Relaxed structures: BeTe

Hydrostatic pressure was applied to BeTe. The atoms and the lattice relaxed at each pressure.

BeTe (P42/mnm), relaxed in LDA (GPAW):
{"group": "P4_2/mnm", "cell": {"a": 6.755, "c": 3.943}, "sites": [["Be", "4f", 0.1695, 0.1695, 0], ["Te", "4g", 0.1901, 0.8099, 0]]}

BeTe (P42/mnm), relaxed in vdW-DF2 (VASP):
{"group": "P4_2/mnm", "cell": {"a": 7.032, "c": 4.089}, "sites": [["Be", "4f", 0.1712, 0.1712, 0], ["Te", "4g", 0.1888, 0.8112, 0]]}

BeTe (P42/mnm), relaxed in HSE06 (VASP):
{"group": "P4_2/mnm", "cell": {"a": 6.856, "c": 3.992}, "sites": [["Be", "4f", 0.1698, 0.1698, 0], ["Te", "4g", 0.1893, 0.8107, 0]]}

BeTe (P42/mnm), at 1 GPa, relaxed in r2SCAN (VASP):
{"group": "P4_2/mnm", "cell": {"a": 6.843, "c": 3.999}, "sites": [["Be", "4f", 0.1692, 0.1692, 0], ["Te", "4g", 0.1907, 0.8093, 0]]}

BeTe (P42/mnm), at 1 GPa, relaxed in PBEsol (VASP):
{"group": "P4_2/mnm", "cell": {"a": 6.783, "c": 3.968}, "sites": [["Be", "4f", 0.169, 0.169, 0], ["Te", "4g", 0.1907, 0.8093, 0]]}

BeTe (P42/mnm), at 1 GPa, relaxed in LDA (GPAW):
{"group": "P4_2/mnm", "cell": {"a": 6.713, "c": 3.927}, "sites": [["Be", "4f", 0.1692, 0.1692, 0], ["Te", "4g", 0.1908, 0.8092, 0]]}

BeTe (P42/mnm), at 1 GPa, relaxed in vdW-DF2 (VASP):
{"group": "P4_2/mnm", "cell": {"a": 6.979, "c": 4.067}, "sites": [["Be", "4f", 0.1709, 0.1709, 0], ["Te", "4g", 0.1894, 0.8106, 0]]}

BeTe (P42/mnm), at 1 GPa, relaxed in HSE06 (VASP):
{"group": "P4_2/mnm", "cell": {"a": 6.812, "c": 3.974}, "sites": [["Be", "4f", 0.1695, 0.1695, 0], ["Te", "4g", 0.1899, 0.8101, 0]]}

BeTe (P42/mnm), at 2 GPa, relaxed in r2SCAN (VASP):
{"group": "P4_2/mnm", "cell": {"a": 6.8, "c": 3.983}, "sites": [["Be", "4f", 0.1689, 0.1689, 0], ["Te", "4g", 0.1913, 0.8087, 0]]}

BeTe (P42/mnm), at 2 GPa, relaxed in PBEsol (VASP):
{"group": "P4_2/mnm", "cell": {"a": 6.741, "c": 3.952}, "sites": [["Be", "4f", 0.1687, 0.1687, 0], ["Te", "4g", 0.1914, 0.8086, 0]]}

BeTe (P42/mnm), at 2 GPa, relaxed in LDA (GPAW):
{"group": "P4_2/mnm", "cell": {"a": 6.673, "c": 3.912}, "sites": [["Be", "4f", 0.1688, 0.1688, 0], ["Te", "4g", 0.1914, 0.8086, 0]]}

BeTe (P42/mnm), at 2 GPa, relaxed in vdW-DF2 (VASP):
{"group": "P4_2/mnm", "cell": {"a": 6.931, "c": 4.048}, "sites": [["Be", "4f", 0.1705, 0.1705, 0], ["Te", "4g", 0.19, 0.81, 0]]}

BeTe (P42/mnm), at 2 GPa, relaxed in HSE06 (VASP):
{"group": "P4_2/mnm", "cell": {"a": 6.77, "c": 3.958}, "sites": [["Be", "4f", 0.1692, 0.1692, 0], ["Te", "4g", 0.1905, 0.8095, 0]]}

BeTe (P42/mnm), at 4 GPa, relaxed in r2SCAN (VASP):
{"group": "P4_2/mnm", "cell": {"a": 6.722, "c": 3.953}, "sites": [["Be", "4f", 0.1682, 0.1682, 0], ["Te", "4g", 0.1925, 0.8075, 0]]}

BeTe (P42/mnm), at 4 GPa, relaxed in PBEsol (VASP):
{"group": "P4_2/mnm", "cell": {"a": 6.662, "c": 3.923}, "sites": [["Be", "4f", 0.168, 0.168, 0], ["Te", "4g", 0.1927, 0.8073, 0]]}

BeTe (P42/mnm), at 4 GPa, relaxed in LDA (GPAW):
{"group": "P4_2/mnm", "cell": {"a": 6.6, "c": 3.886}, "sites": [["Be", "4f", 0.1682, 0.1682, 0], ["Te", "4g", 0.1927, 0.8073, 0]]}

BeTe (P42/mnm), at 4 GPa, relaxed in vdW-DF2 (VASP):
{"group": "P4_2/mnm", "cell": {"a": 6.843, "c": 4.012}, "sites": [["Be", "4f", 0.1699, 0.1699, 0], ["Te", "4g", 0.1911, 0.8089, 0]]}

BeTe (P42/mnm), at 4 GPa, relaxed in HSE06 (VASP):
{"group": "P4_2/mnm", "cell": {"a": 6.694, "c": 3.928}, "sites": [["Be", "4f", 0.1686, 0.1686, 0], ["Te", "4g", 0.1917, 0.8083, 0]]}
